Relaxed structures: LaTe3

In a sheet of LaTe3, every La atom was replaced by Ce or Nd. Each began in the structure of LaTe3, and the atoms and the in-plane lattice relaxed within its symmetry.

A sheet of LaTe3, relaxed in PBEsol (VASP):
8
Lattice="-4.3695 0 0 0 -4.3695 0 0 0 22.4328" pbc="T T F"
Te 0 -3.277 6.525
Te -2.185 -1.092 6.525
La 0 -1.092 9.1
Te -2.185 -3.277 10.012
Te 0 -1.092 12.421
La -2.185 -3.277 13.333
Te 0 -3.277 15.908
Te -2.185 -1.092 15.908

A sheet of CeTe3, spin-polarized, relaxed in PBEsol (VASP):
8
Lattice="-4.3525 0 0 0 -4.3525 0 0 0 22.284" pbc="T T F"
Te 0 -3.264 6.656
Te -2.176 -1.088 6.656
Ce 0 -1.088 9.073
Te -2.176 -3.264 9.969
Te 0 -1.088 12.315
Ce -2.176 -3.264 13.211
Te 0 -3.264 15.628
Te -2.176 -1.088 15.628
